Relaxed structures: LuYO3

Biaxial strain was applied to LuYO3 in the (0001) plane. Positive strain is tensile. The atoms and the rest of the lattice relaxed, so that the only stress is the imposed one.

LuYO3 (P3m1), -1% biaxial strain in the (0001) plane, relaxed in PBEsol (VASP) (doubtful):
{"group": "P3m1", "cell": {"a": 3.547, "c": 5.779}, "sites": [["Lu", "1c", "2/3", "1/3", 0.2549], ["O", "1a", 0, 0, 0.3476], ["O", "1b", "1/3", "2/3", 0.0017], ["O", "1c", "2/3", "1/3", 0.6379], ["Y", "1a", 0, 0, 0.7578]]}

LuYO3 (P3m1), +1% biaxial strain in the (0001) plane, relaxed in PBEsol (VASP) (doubtful):
{"group": "P3m1", "cell": {"a": 3.619, "c": 5.653}, "sites": [["Lu", "1c", "2/3", "1/3", 0.2555], ["O", "1a", 0, 0, 0.3446], ["O", "1b", "1/3", "2/3", 0.0013], ["O", "1c", "2/3", "1/3", 0.6412], ["Y", "1a", 0, 0, 0.7574]]}

LuYO3 (P3m1), +2% biaxial strain in the (0001) plane, relaxed in PBEsol (VASP) (doubtful):
{"group": "P3m1", "cell": {"a": 3.655, "c": 5.588}, "sites": [["Lu", "1c", "2/3", "1/3", 0.2554], ["O", "1a", 0, 0, 0.3428], ["O", "1b", "1/3", "2/3", 0.0012], ["O", "1c", "2/3", "1/3", 0.643], ["Y", "1a", 0, 0, 0.7574]]}

LuYO3 (P3m1), +2% biaxial strain in the (0001) plane, other dimensions held, relaxed in PBEsol (VASP) (doubtful):
{"group": "P3m1", "cell": {"a": 3.655, "c": 5.716}, "sites": [["Lu", "1c", "2/3", "1/3", 0.2579], ["O", "1a", 0, 0, 0.3448], ["O", "1b", "1/3", "2/3", 0.0004], ["O", "1c", "2/3", "1/3", 0.6408], ["Y", "1a", 0, 0, 0.7562]]}
